Relaxed structures: TiMoCN

Hydrostatic pressure was applied to TiMoCN. The atoms and the lattice relaxed at each pressure.

TiMoCN (R3m), unstable to distortion according to a learned potential, relaxed in LDA (VASP):
{"group": "R3m", "cell": {"a": 2.999, "c": 14.853}, "sites": [["C", "3a", 0, 0, 0.498], ["Mo", "3a", 0, 0, 0.2451], ["N", "3a", 0, 0, 0.0037], ["Ti", "3a", 0, 0, 0.7532]]}

TiMoCN (R3m), at 3 GPa, relaxed in r2SCAN (VASP):
{"group": "R3m", "cell": {"a": 3.025, "c": 15.051}, "sites": [["C", "3a", 0, 0, 0.4979], ["Mo", "3a", 0, 0, 0.2444], ["N", "3a", 0, 0, 0.0043], ["Ti", "3a", 0, 0, 0.7534]]}

TiMoCN (R3m), at 3 GPa, relaxed in PBEsol (Quantum ESPRESSO):
{"group": "R3m", "cell": {"a": 3.003, "c": 14.889}, "sites": [["C", "3a", 0, 0, 0.5021], ["Mo", "3a", 0, 0, 0.755], ["N", "3a", 0, 0, 0.9961], ["Ti", "3a", 0, 0, 0.2468]]}

TiMoCN (R3m), at 3 GPa, relaxed in LDA (VASP):
{"group": "R3m", "cell": {"a": 2.991, "c": 14.807}, "sites": [["C", "3a", 0, 0, 0.4979], ["Mo", "3a", 0, 0, 0.2452], ["N", "3a", 0, 0, 0.0038], ["Ti", "3a", 0, 0, 0.7531]]}

TiMoCN (R3m), at 6 GPa, relaxed in r2SCAN (VASP):
{"group": "R3m", "cell": {"a": 3.016, "c": 15.0}, "sites": [["C", "3a", 0, 0, 0.4978], ["Mo", "3a", 0, 0, 0.2446], ["N", "3a", 0, 0, 0.0043], ["Ti", "3a", 0, 0, 0.7534]]}

TiMoCN (R3m), at 6 GPa, relaxed in PBEsol (Quantum ESPRESSO):
{"group": "R3m", "cell": {"a": 2.994, "c": 14.844}, "sites": [["C", "3a", 0, 0, 0.5022], ["Mo", "3a", 0, 0, 0.7549], ["N", "3a", 0, 0, 0.996], ["Ti", "3a", 0, 0, 0.2469]]}

TiMoCN (R3m), at 6 GPa, relaxed in LDA (VASP):
{"group": "R3m", "cell": {"a": 2.982, "c": 14.764}, "sites": [["C", "3a", 0, 0, 0.5021], ["Mo", "3a", 0, 0, 0.7547], ["N", "3a", 0, 0, 0.9962], ["Ti", "3a", 0, 0, 0.247]]}

TiMoCN (R3m), at 9 GPa, relaxed in r2SCAN (VASP):
{"group": "R3m", "cell": {"a": 3.007, "c": 14.956}, "sites": [["C", "3a", 0, 0, 0.5023], ["Mo", "3a", 0, 0, 0.7553], ["N", "3a", 0, 0, 0.9957], ["Ti", "3a", 0, 0, 0.2467]]}

TiMoCN (R3m), at 9 GPa, relaxed in PBEsol (Quantum ESPRESSO):
{"group": "R3m", "cell": {"a": 2.986, "c": 14.801}, "sites": [["C", "3a", 0, 0, 0.4977], ["Mo", "3a", 0, 0, 0.2452], ["N", "3a", 0, 0, 0.004], ["Ti", "3a", 0, 0, 0.7531]]}

TiMoCN (R3m), at 9 GPa, relaxed in LDA (VASP):
{"group": "R3m", "cell": {"a": 2.974, "c": 14.723}, "sites": [["C", "3a", 0, 0, 0.4978], ["Mo", "3a", 0, 0, 0.2454], ["N", "3a", 0, 0, 0.0038], ["Ti", "3a", 0, 0, 0.753]]}
